Crystal record: LaYZn2As2O2 (P21/m)

LaYZn2As2O2 was derived from LaZnAsO (P4/nmm) by making a 2 + 2 superlattice of La and Y (100) planes.

The geometry is from r2SCAN (VASP, 520 eV cutoff) under symmetry constraints. Single-point runs followed with the hybrid HSE06 (VASP). Values from PBEsol (VASP) and the machine-learned potential SevenNet-l3i5 follow a separate relaxation.

Computing times, on virtual CPUs of a shared Intel Xeon server
Method | k-points | One run
r2SCAN (VASP) | 7×3×3 | 4.6 min on 8 CPUs
PBEsol (VASP) | 7×3×3 | 6 min on 2 CPUs
HSE06 (VASP) | 4×2×2 | 13 min on 16 CPUs
DD-r2SCANH (VASP) | 4×2×2 | 10 min on 16 CPUs
SevenNet-l3i5 | n/a | under 1 s on 1 CPU
One run is the wall time to compute the 16-atom cell from scratch, at fixed geometry with those k-points, plus any analysis of its bands, orbitals and charges, which differs between methods. One run of DD-r2SCANH (VASP) leaves out the run for its permittivity.

Optical values are for the mean permittivity over polarisations, from direct transitions, broadened by 0.1 eV or more, and lack excitons, local fields and phonons. They have a k-mesh of their own (12×6×6), which can leave them a few per cent off. For HSE06 they come from the transitions of r2SCAN, all moved by the difference between the direct gaps, which can jump by a few tenths of an eV where that gap changes its k-point or its bands. The onset of absorption is not the band gap. In tests on known crystals, it was typically 23% too low in PBEsol and 8% too low in r2SCAN, but 9% too high with the hybrid HSE06. In tests on transparent crystals, the index at 589 nm was typically 11% too high in PBEsol and 6% too high in r2SCAN, and 3 or 4% off with the hybrid HSE06.

The crystal is monoclinic, P21/m (No. 11), with a = 8.032 Å, b = 4.019 Å, c = 9.007 Å, β = 90.2°. Its sites are O 2e (0.131, 1/4, 0.502), 2e (0.620, 1/4, 0.497); Zn 2e (0.127, 1/4, 0.002), 2e (0.377, 3/4, 0.003); As 2e (0.381, 1/4, 0.177), 2e (0.870, 1/4, 0.172); Y 2e (0.377, 1/4, 0.617); La 2e (0.125, 3/4, 0.362). La has 4 O at 2.37 to 2.41 Å; Y has 4 O at 2.22 to 2.26 Å.

Property | r2SCAN | HSE06 | PBEsol | SevenNet-l3i5
Band gap (eV) | 1.14 | 1.61 | 0.71 | n/a
Formation energy (eV/atom) | −2.089 | n/a | −1.897 | −1.852
Volume per atom (Å³) | 18.17 | n/a | 17.60 | 18.61
Onset of strong absorption (10 per μm), in eV | 2.54 | 2.97 | 2.12 | n/a
Reflectance at 589 nm (%) | 32.1 | 28.2 | 39.9 | n/a
Refractive index at 589 nm | 3.61 | 3.26 | 4.38 | n/a

In r2SCAN the gap is direct in this ordered cell; the valence edge is mainly As p; the conduction edge is mainly Zn s.

At 0 K, SevenNet-l3i5 finds no imaginary vibration in a supercell of 32 atoms.